Magnetic moments of Mn6PbCSn3 (P63/mmc)

The starting structure is that of Rh6BSn4 (P63/mmc), with Rh replaced by Mn, the Sn on one of its sites replaced by Pb, and B replaced by C.

Method
VASP relaxed the atoms and the lattice in PBE, with PBE PAW potentials (C, Mn_pv, Sn_d, Pb_d), a 520 eV cutoff, Gaussian smearing of 0.1 eV and 6×6×2 k-points along the computed cell's own vectors. The spins are collinear and spin–orbit coupling is left out, so no moment has an orbital part. An atom's moment is the part within a sphere round it, so the atoms' moments needn't add up to the cell's. In a test, such moments on V to Ni lay typically 0.2 to 0.4 μB from measured ordered moments. In a test, a search of spin orders like the one below ended with antiparallel spins for three in four known antiferromagnets, and with parallel ones for seven in eight ferromagnets.

Computing times, on virtual CPUs of a shared server
Method | k-points | Work | Runs | Total CPU time
PBE (VASP) | 6×6×2 | 1 cell of 22 atoms, relaxed | 5 | 5.2 h
A total includes any relaxation, mostly from another method's geometry, and further runs for band edges, spin states, other properties or references, whose cells and meshes can differ.

The PBE formation energy is against the pure elements, each relaxed by the same method, and has no fitted corrections. In a test on known compounds, such values lay typically 0.05 eV per atom from measured enthalpies, and over 0.18 in one case of ten.

Structure
The crystal is hexagonal, P63/mmc (No. 194), with a = 5.418 Å, c = 13.920 Å. These and the sites are of the conventional cell, and the computed one has 22 atoms.

Element | Site | Position | Spin moment in PBE (μB)
C | 2a | 0, 0, 0 | −0.16
Mn | 12k | 0.3299, 0.1649, 0.0866 | 2.14
Sn | 2b | 0, 0, 1/4 | −0.15
Sn | 4f | 1/3, 2/3, 0.0853 | −0.18
Pb | 2d | 2/3, 1/3, 1/4 | −0.10

Results
Net spin moment of the 22-atom cell: PBE gives 24.21 μB
Formation energy: PBE gives 0.052 eV/atom
Volume: PBE gives 16.09 Å³ per atom

In PBE the state given has parallel spins, and no gap or one of under 0.1 eV. Its spins started with sizes of 4 μB on Mn. The crystal was first relaxed from a start with parallel spins, and two other patterns of signs were then tried at that geometry. The first state is the one given. The nearest other had antiparallel spins that cancel, and lay 43 meV per atom of Mn above it. An order that wasn't tried may lie lower. The relaxation kept the symmetry of the atoms and their starting spins. Any distortions of under 0.02 Å were then averaged out.

As the formation energy is positive, the crystal is unstable against its elements in this method.